Relaxed structures: WP2

In WP2, every W atom was replaced by V or Mo. Each began in the structure of WP2, and the atoms and the lattice relaxed within its symmetry.

WP2 (C2/m), relaxed in PBEsol (GPAW):
{"group": "C2/m", "cell": {"a": 8.467, "b": 3.151, "c": 7.452, "beta": 119.21}, "sites": [["P", "4i", 0.1013, 0.5, 0.3994], ["P", "4i", 0.1386, 0, 0.0248], ["W", "4i", 0.1575, 0, 0.706]]}

VP2 (C2/m), relaxed in PBEsol (GPAW):
{"group": "C2/m", "cell": {"a": 8.401, "b": 3.072, "c": 7.113, "beta": 119.18}, "sites": [["P", "4i", 0.1005, 0.5, 0.3995], ["P", "4i", 0.1428, 0, 0.0298], ["V", "4i", 0.156, 0, 0.6975]]}

MoP2 (C2/m), relaxed in PBEsol (GPAW):
{"group": "C2/m", "cell": {"a": 8.451, "b": 3.126, "c": 7.452, "beta": 119.19}, "sites": [["Mo", "4i", 0.1576, 0, 0.7059], ["P", "4i", 0.1028, 0.5, 0.4019], ["P", "4i", 0.1395, 0, 0.0252]]}

VP2 (C2/m), held on the lattice of WP2, relaxed in PBEsol (GPAW):
{"group": "C2/m", "cell": {"a": 8.467, "b": 3.151, "c": 7.452, "beta": 119.21}, "sites": [["P", "4i", 0.1027, 0.5, 0.4079], ["P", "4i", 0.1446, 0, 0.0294], ["V", "4i", 0.1555, 0, 0.698]]}
